Hexagonal NbWMo2S8 from first principles

NbWMo2S8 was modelled from WMoTe4 (P-6m2; itself made from WTe2 by substitution) by replacing 50% of the W by Nb in an ordered pattern, then replacing Te by S.

We optimised the atoms and lattice with plane-wave rVV10 in the DFT code, keeping the symmetry.

Computing times, on virtual CPUs of a shared Intel Xeon (Granite Rapids) server
Method | k-points | One run
rVV10 | 12×12×1 | 96 s on 1 CPU
One run is the wall time to compute the 12-atom cell from scratch, at fixed geometry with those k-points, plus any analysis of its bands, orbitals and charges, which differs between methods.

The density of states is a broadened average over interpolated bands, and can be 20% or more from the value at the Fermi level itself. The formation energy's elemental references include the S8 molecule. The geometry comes from the rVV10 functional, which tends to make lattice constants too large, by up to about 3%.

The crystal is hexagonal, P-6m2 (No. 187), with a = 3.254 Å, c = 24.736 Å. Its sites are Mo 2g (0, 0, 0.2503); S 2i (2/3, 1/3, 0.3134), 2i (2/3, 1/3, 0.1871), 2g (0, 0, 0.4365), 2g (0, 0, 0.0653); Nb 1e (2/3, 1/3, 0); W 1f (2/3, 1/3, 1/2).

Property | rVV10
Formation energy (eV/atom) | −0.990
Volume per atom (Å³) | 18.90
Density of states within 0.4 eV of E_F (states/eV per atom) | 0.20

It has no band gap in rVV10, and the states at the Fermi level are mainly Nb d and S p.